Relaxed structures: Ta4Mo3

In Ta4Mo3, every Mo atom was replaced by Cr, Mn, Nb or Re. Each began in the structure of Ta4Mo3, and the atoms and the lattice relaxed within its symmetry.

Ta4Cr3 (I4/mmm), relaxed in r2SCAN (VASP):
{"group": "I4/mmm", "cell": {"a": 3.104, "c": 21.991}, "sites": [["Cr", "2a", 0, 0, 0], ["Cr", "4e", 0, 0, 0.1404], ["Ta", "4e", 0, 0, 0.2923], ["Ta", "4e", 0, 0, 0.4305]]}

Ta4Mn3 (I4/mmm), relaxed in PBEsol (VASP):
{"group": "I4/mmm", "cell": {"a": 3.046, "c": 21.778}, "sites": [["Mn", "2a", 0, 0, 0], ["Mn", "4e", 0, 0, 0.1391], ["Ta", "4e", 0, 0, 0.2926], ["Ta", "4e", 0, 0, 0.4309]]}

Ta4Nb3 (I4/mmm), relaxed in r2SCAN (VASP):
{"group": "I4/mmm", "cell": {"a": 3.308, "c": 23.112}, "sites": [["Nb", "2a", 0, 0, 0], ["Nb", "4e", 0, 0, 0.1429], ["Ta", "4e", 0, 0, 0.2861], ["Ta", "4e", 0, 0, 0.4286]]}

Ta4Re3 (I4/mmm), relaxed in PBEsol (VASP):
{"group": "I4/mmm", "cell": {"a": 3.177, "c": 22.447}, "sites": [["Re", "2a", 0, 0, 0], ["Re", "4e", 0, 0, 0.1418], ["Ta", "4e", 0, 0, 0.289], ["Ta", "4e", 0, 0, 0.4295]]}

Ta4Mn3 (I4/mmm), held on the lattice of Ta4Mo3, relaxed in r2SCAN (VASP):
{"group": "I4/mmm", "cell": {"a": 3.23, "c": 22.658}, "sites": [["Mn", "2a", 0, 0, 0], ["Mn", "4e", 0, 0, 0.139], ["Ta", "4e", 0, 0, 0.2926], ["Ta", "4e", 0, 0, 0.4308]]}

Ta4Mn3 (I4/mmm), held on the lattice of Ta4Mo3, relaxed in PBEsol (VASP):
{"group": "I4/mmm", "cell": {"a": 3.207, "c": 22.474}, "sites": [["Mn", "2a", 0, 0, 0], ["Mn", "4e", 0, 0, 0.1391], ["Ta", "4e", 0, 0, 0.2923], ["Ta", "4e", 0, 0, 0.4308]]}
